Crystal record: HfTi2VO8 (Immm)

The starting structure is that of TiO2 (P4_2/mnm), with 1/4 of the Ti replaced by V and 1/4 of the Ti replaced by Hf in one ordered arrangement.

How was it computed?
r2SCAN: meta-GGA DFT (our DFT code), gave the structure
HSE06: hybrid DFT (our DFT code), at the r2SCAN geometry

Computing times, on virtual CPUs of a shared AMD EPYC server
Method | k-points | One run
r2SCAN (our DFT code) | 7×7×7 | 72 s on 2 CPUs
r2SCAN (VASP) | 7×7×7 | not given
r2SCAN (our DFT code, second run) | 7×7×7 | 85 s on 1 CPU
HISS (our DFT code) | 7×7×7 | 2.1 min on 12 CPUs
HSE06 (our DFT code) | 7×7×7 | 1.7 min on 12 CPUs
One run is the wall time to compute the 12-atom cell from scratch, at fixed geometry with those k-points, plus any analysis of its bands, orbitals and charges, which differs between methods.

Bulk HfTi2VO8 was computed with parallel spins. At its relaxed geometry under PBEsol, the lower of two antiparallel starts ends about 40 meV per magnetic atom higher, and no other order was tried.

Where are the atoms?
data_HfTi2VO8
_symmetry_space_group_name_H-M 'Immm'
_symmetry_Int_Tables_number 71
_cell_length_a 5.999
_cell_length_b 6.55
_cell_length_c 6.595
_cell_angle_alpha 90
_cell_angle_beta 90
_cell_angle_gamma 90
loop_
_atom_site_label
_atom_site_fract_x
_atom_site_fract_y
_atom_site_fract_z
O1 0.2311 0.3011 0
O2 0.5 0 0.1934
O3 0 0 0.1896
Ti1 0.2496 0 0
V1 0 0.5 0
Hf1 0 0 0.5

What is known of its stability?
At 0 K, PBEsol in our DFT code finds no imaginary vibration at the zone centre, though the machine-learned potential SevenNet-l3i5 finds it unstable, with imaginary vibration at the zone centre (down to 104i cm⁻¹).

What does the calculation predict?
Band gap (eV): r2SCAN gives 0.15, HSE06 gives 2.17
Formation energy (eV/atom): r2SCAN gives −3.214
Spin moment per atom (μB): r2SCAN gives 0.08, HSE06 gives 0.08
Volume per atom (Å³): r2SCAN gives 10.80

The r2SCAN gap is so narrow that the bands may be crossed or inverted. In VASP, r2SCAN gives a band gap of 0.00 eV. The hybrid HISS in our DFT code disagrees on the band gap, giving 3.40 eV. PBEsol+DMFT in the program w2dynamics has no result, as its self-consistent loop didn't settle.